Relaxed structures: CHN

Hydrostatic pressure was applied to CHN. The atoms and the lattice relaxed at each pressure.

CHN (I4mm), relaxed in optB86b-vdW (VASP):
{"group": "I4mm", "cell": {"a": 4.228, "c": 4.278}, "sites": [["C", "2a", 0, 0, 0.004], ["H", "2a", 0, 0, 0.7486], ["N", "2a", 0, 0, 0.2752]]}

CHN (I4mm), relaxed in r2SCAN+D4 (VASP):
{"group": "I4mm", "cell": {"a": 4.226, "c": 4.261}, "sites": [["C", "2a", 0, 0, 0.0037], ["H", "2a", 0, 0, 0.7496], ["N", "2a", 0, 0, 0.2744]]}

CHN (I4mm), at 1 GPa, relaxed in rVV10 (our DFT code):
{"group": "I4mm", "cell": {"a": 4.042, "c": 4.238}, "sites": [["C", "2a", 0, 0, 0.0038], ["H", "2a", 0, 0, 0.7469], ["N", "2a", 0, 0, 0.277]]}

CHN (I4mm), at 1 GPa, relaxed in optB86b-vdW (VASP):
{"group": "I4mm", "cell": {"a": 4.04, "c": 4.237}, "sites": [["C", "2a", 0, 0, 0.0039], ["H", "2a", 0, 0, 0.7461], ["N", "2a", 0, 0, 0.2777]]}

CHN (I4mm), at 1 GPa, relaxed in r2SCAN+D4 (VASP):
{"group": "I4mm", "cell": {"a": 4.042, "c": 4.224}, "sites": [["C", "2a", 0, 0, 0.0036], ["H", "2a", 0, 0, 0.7474], ["N", "2a", 0, 0, 0.2767]]}

CHN (I4mm), at 2 GPa, relaxed in rVV10 (our DFT code):
{"group": "I4mm", "cell": {"a": 3.935, "c": 4.212}, "sites": [["C", "2a", 0, 0, 0.0038], ["H", "2a", 0, 0, 0.7453], ["N", "2a", 0, 0, 0.2786]]}

CHN (I4mm), at 2 GPa, relaxed in optB86b-vdW (VASP):
{"group": "I4mm", "cell": {"a": 3.923, "c": 4.204}, "sites": [["C", "2a", 0, 0, 0.0039], ["H", "2a", 0, 0, 0.744], ["N", "2a", 0, 0, 0.2798]]}

CHN (I4mm), at 2 GPa, relaxed in r2SCAN+D4 (VASP):
{"group": "I4mm", "cell": {"a": 3.93, "c": 4.194}, "sites": [["C", "2a", 0, 0, 0.0036], ["H", "2a", 0, 0, 0.7455], ["N", "2a", 0, 0, 0.2786]]}

CHN (I4mm), at 4 GPa, relaxed in rVV10 (our DFT code):
{"group": "I4mm", "cell": {"a": 3.794, "c": 4.168}, "sites": [["C", "2a", 0, 0, 0.0037], ["H", "2a", 0, 0, 0.7427], ["N", "2a", 0, 0, 0.2813]]}

CHN (I4mm), at 4 GPa, relaxed in r2SCAN+D3(BJ) (our DFT code):
{"group": "I4mm", "cell": {"a": 3.786, "c": 4.156}, "sites": [["C", "2a", 0, 0, 0.0039], ["H", "2a", 0, 0, 0.7437], ["N", "2a", 0, 0, 0.2801]]}

CHN (I4mm), at 4 GPa, relaxed in optB86b-vdW (VASP):
{"group": "I4mm", "cell": {"a": 3.771, "c": 4.153}, "sites": [["C", "2a", 0, 0, 0.0038], ["H", "2a", 0, 0, 0.7407], ["N", "2a", 0, 0, 0.2832]]}

CHN (I4mm), at 4 GPa, relaxed in r2SCAN+D4 (VASP):
{"group": "I4mm", "cell": {"a": 3.783, "c": 4.144}, "sites": [["C", "2a", 0, 0, 0.0035], ["H", "2a", 0, 0, 0.7424], ["N", "2a", 0, 0, 0.2818]]}
